Crystal record: Nb2Al3C4 (P63/mmc)

Nb2Al3C4 was derived from Zr2Al3C4 (P63/mmc) by replacing Zr by Nb.

The geometry is from r2SCAN (VASP, 520 eV cutoff) under symmetry constraints. Values from PBEsol (VASP) and the machine-learned potential SevenNet-l3i5 follow a separate relaxation.

Computing times, on virtual CPUs of a shared Intel Xeon server
Method | k-points | One run
r2SCAN (VASP) | 11×11×2 | 3.2 min on 4 CPUs
PBEsol (VASP) | 11×11×2 | 4.9 min on 1 CPU
SevenNet-l3i5 | n/a | 1.5 s on 1 CPU
One run is the wall time to compute the 18-atom cell from scratch, at fixed geometry with those k-points, plus any analysis of its bands, orbitals and charges, which differs between methods.

The formation energy's elemental references include diamond-cubic C. The density of states is a broadened average over interpolated bands, and can be 20% or more from the value at the Fermi level itself.

Hexagonal, P63/mmc (No. 194), with a = 3.289 Å, c = 21.516 Å
C 4f (2/3, 1/3, 0.1250), 2a (0, 0, 0), 2b (0, 0, 1/4)
Al 4e (0, 0, 0.1563), 2d (2/3, 1/3, 1/4)
Nb 4f (1/3, 2/3, 0.0529)

At 0 K, SevenNet-l3i5 finds it unstable, with imaginary vibration in a supercell of 72 atoms (down to 113i cm⁻¹).

Method | Formation energy (eV/atom) | Volume per atom (Å³) | Bulk modulus (GPa) | Density of states within 0.4 eV of E_F (states/eV per atom)
r2SCAN | −0.433 | 11.20 | n/a | 0.14
PBEsol | −0.311 | 11.10 | n/a | 0.15
SevenNet-l3i5 | −0.322 | 11.40 | 213 | n/a

It has no band gap in r2SCAN, and the states at the Fermi level are mainly Nb d.